Crystal record: Mg5ZnS5Se (P2)

Mg5ZnS5Se was modelled from Cd5ZnS5Se (P2; itself made from CdS by substitution) by replacing Cd by Mg.

VASP relaxed the cell in PBEsol, with PBE PAW potentials (Mg, S, Zn, Se), a 450 eV cutoff, Gaussian smearing of 0.02 eV. That geometry also served for the hybrid HSE06 (VASP). A copy was also relaxed with the machine-learned potential PET-OMAD-S.

Computing times, on virtual CPUs of a shared server
Method | k-points | One run
PBEsol (VASP) | 5×4×3 | 3.7 min on 1 CPU
HSE06 (VASP) | 3×3×2 | 7.2 min on 4 CPUs
PET-OMAD-S | n/a | under 1 s on 1 CPU
One run is the wall time to compute the 12-atom cell from scratch, at fixed geometry with those k-points, plus any analysis of its bands, orbitals and charges, which differs between methods.

The formation energy's elemental references include the S8 molecule.

Property | PBEsol | HSE06 | PET-OMAD-S
Band gap (eV) | 2.87 | 4.11 | n/a
Formation energy (eV/atom) | −1.269 | n/a | −1.276
Volume per atom (Å³) | 22.51 | n/a | 22.52
Bulk modulus (GPa) | n/a | n/a | 56

In PBEsol the gap is direct; the valence edge is mainly S p and Se p; the conduction edge is mainly S s and Mg s.

At 0 K, PET-OMAD-S finds no imaginary vibration in a supercell of 48 atoms.

The crystal is monoclinic (P2). Its primitive cell in POSCAR format:
Mg5ZnS5Se
1.0
-1.7836 0 -5.3617
0 5.6473 0
8.9197 0 -0.0013
S Zn Se Mg
5 1 1 5
Direct
0.6792 0.7416 0.844
0.3208 0.7416 0.156
0 0.7522 0.5
0.1633 0.2585 0.8416
0.8367 0.2585 0.1584
0 0.4972 0
0.5 0.2467 0.5
0.1543 0.9918 0.3228
0.8457 0.9918 0.6772
0.5 0.0036 0
0.6691 0.5082 0.3251
0.3309 0.5082 0.6749